Relaxed structures: ZnGeS2

In ZnGeS2, every Ge atom was replaced by Sn or Pb. Each began in the structure of ZnGeS2, and the atoms and the lattice relaxed within its symmetry.

ZnSnS2 (R-3m), unstable to distortion according to a learned potential, relaxed in PBEsol (VASP):
{"group": "R-3m", "cell": {"a": 3.799, "c": 18.81}, "sites": [["S", "6c", 0, 0, 0.2374], ["Sn", "3a", 0, 0, 0], ["Zn", "3b", 0, 0, 0.5]]}

ZnSnS2 (R-3m), held on the lattice of ZnGeS2, relaxed in PBEsol (VASP):
{"group": "R-3m", "cell": {"a": 3.69, "c": 17.772}, "sites": [["S", "6c", 0, 0, 0.2378], ["Sn", "3a", 0, 0, 0], ["Zn", "3b", 0, 0, 0.5]]}
